Relaxed structures: SrHfO3

The amount of Na in SrHfO3 was varied, by putting it in place of one Sr atom (4-fold site) in cells of 40 and 20 atoms. In each cell the atoms and the lattice relaxed.

SrHfO3 (Cmcm), relaxed in r2SCAN+rVV10:
{"group": "Cmcm", "cell": {"a": 8.103, "b": 8.207, "c": 8.159}, "sites": [["Hf", "8d", 0.25, 0.25, 0], ["O", "8e", 0.214, 0, 0], ["O", "8f", 0, 0.2834, 0.5443], ["O", "8g", 0.2043, 0.2539, 0.25], ["Sr", "4c", 0, 0.0067, 0.75], ["Sr", "4c", 0, 0.4899, 0.25]]}

Na substituting for Sr (4-fold site) in SrHfO3 (Cmcm), 12.5% Na, relaxed in r2SCAN:
{"group": "Imm2", "cell": {"a": 8.125, "b": 16.371, "c": 8.197}, "sites": [["Hf", "8e", 0.2475, 0.1242, 0.7472], ["Hf", "8e", 0.2483, 0.1241, 0.2523], ["Na", "2a", 0, 0, 0.5051], ["O", "4c", 0.2035, 0.5, 0.7455], ["O", "4c", 0.2083, 0, 0.7454], ["O", "4d", 0, 0.1039, 0.2836], ["O", "4d", 0, 0.1502, 0.721], ["O", "4d", 0, 0.3552, 0.7151], ["O", "4d", 0, 0.3947, 0.2847], ["O", "8e", 0.2077, 0.3723, 0.0002], ["O", "8e", 0.2079, 0.2497, 0.2549], ["O", "8e", 0.2151, 0.1244, 0.0001], ["Sr", "2a", 0, 0, 0.0079], ["Sr", "2b", 0, 0.5, 0.0068], ["Sr", "2b", 0, 0.5, 0.509], ["Sr", "4d", 0, 0.2495, 0.9914], ["Sr", "4d", 0, 0.2523, 0.4896]]}

Na substituting for Sr (4-fold site) in SrHfO3 (Cmcm), 12.5% Na, relaxed in PBEsol:
{"group": "Imm2", "cell": {"a": 8.085, "b": 16.304, "c": 8.168}, "sites": [["Hf", "8e", 0.2475, 0.1242, 0.7472], ["Hf", "8e", 0.2483, 0.1241, 0.2522], ["Na", "2a", 0, 0, 0.5054], ["O", "4c", 0.2007, 0.5, 0.7457], ["O", "4c", 0.2055, 0, 0.7452], ["O", "4d", 0, 0.1026, 0.2848], ["O", "4d", 0, 0.152, 0.7201], ["O", "4d", 0, 0.354, 0.7131], ["O", "4d", 0, 0.3957, 0.2867], ["O", "8e", 0.2052, 0.2497, 0.2552], ["O", "8e", 0.2053, 0.3723, 0.0002], ["O", "8e", 0.2131, 0.1243, 0.0001], ["Sr", "2a", 0, 0, 0.0079], ["Sr", "2b", 0, 0.5, 0.0069], ["Sr", "2b", 0, 0.5, 0.5098], ["Sr", "4d", 0, 0.2494, 0.9908], ["Sr", "4d", 0, 0.2525, 0.4886]]}

Na substituting for Sr (4-fold site) in SrHfO3 (Cmcm), 12.5% Na, relaxed in r2SCAN+rVV10:
{"group": "Imm2", "cell": {"a": 8.095, "b": 16.319, "c": 8.178}, "sites": [["Hf", "8e", 0.2475, 0.1242, 0.7471], ["Hf", "8e", 0.2482, 0.1241, 0.2524], ["Na", "2a", 0, 0, 0.5054], ["O", "4c", 0.2019, 0.5, 0.7464], ["O", "4c", 0.2062, 0, 0.744], ["O", "4d", 0, 0.1029, 0.2842], ["O", "4d", 0, 0.1512, 0.7216], ["O", "4d", 0, 0.3546, 0.7147], ["O", "4d", 0, 0.3955, 0.2848], ["O", "8e", 0.2064, 0.2497, 0.2545], ["O", "8e", 0.2073, 0.372, 0.0002], ["O", "8e", 0.215, 0.124, 0.0001], ["Sr", "2a", 0, 0, 0.0078], ["Sr", "2b", 0, 0.5, 0.0076], ["Sr", "2b", 0, 0.5, 0.5095], ["Sr", "4d", 0, 0.2493, 0.9911], ["Sr", "4d", 0, 0.2522, 0.4895]]}

Na substituting for Sr (4-fold site) in SrHfO3 (Cmcm), 25% Na, spin-polarized, relaxed in r2SCAN:
{"group": "Amm2", "cell": {"a": 8.174, "b": 8.121, "c": 8.185}, "sites": [["Hf", "8f", 0.2467, 0.2478, 0.2505], ["Na", "2a", 0, 0, 0.4923], ["O", "4c", 0.2104, 0, 0.7186], ["O", "4c", 0.3002, 0, 0.278], ["O", "4d", 0, 0.2028, 0.2555], ["O", "4e", 0.5, 0.2074, 0.7455], ["O", "8f", 0.2537, 0.2116, 0.9997], ["Sr", "2a", 0, 0, 0.9927], ["Sr", "2b", 0.5, 0, 0.0077], ["Sr", "2b", 0.5, 0, 0.5116]]}

Na substituting for Sr (4-fold site) in SrHfO3 (Cmcm), 25% Na, spin-polarized, relaxed in PBEsol:
{"group": "Amm2", "cell": {"a": 8.135, "b": 8.077, "c": 8.164}, "sites": [["Hf", "8f", 0.2467, 0.2482, 0.2505], ["Na", "2a", 0, 0, 0.4933], ["O", "4c", 0.2072, 0, 0.7178], ["O", "4c", 0.3037, 0, 0.2786], ["O", "4d", 0, 0.1993, 0.2551], ["O", "4e", 0.5, 0.2042, 0.745], ["O", "8f", 0.2541, 0.2103, 0.9997], ["Sr", "2a", 0, 0, 0.9931], ["Sr", "2b", 0.5, 0, 0.0081], ["Sr", "2b", 0.5, 0, 0.5119]]}

Na substituting for Sr (4-fold site) in SrHfO3 (Cmcm), 25% Na, spin-polarized, relaxed in r2SCAN+rVV10:
{"group": "Amm2", "cell": {"a": 8.146, "b": 8.091, "c": 8.164}, "sites": [["Hf", "8f", 0.2465, 0.2478, 0.2505], ["Na", "2a", 0, 0, 0.492], ["O", "4c", 0.2083, 0, 0.7173], ["O", "4c", 0.3017, 0, 0.2783], ["O", "4d", 0, 0.2006, 0.2562], ["O", "4e", 0.5, 0.2061, 0.7457], ["O", "8f", 0.2538, 0.2109, 0.9997], ["Sr", "2a", 0, 0, 0.9925], ["Sr", "2b", 0.5, 0, 0.0082], ["Sr", "2b", 0.5, 0, 0.5116]]}
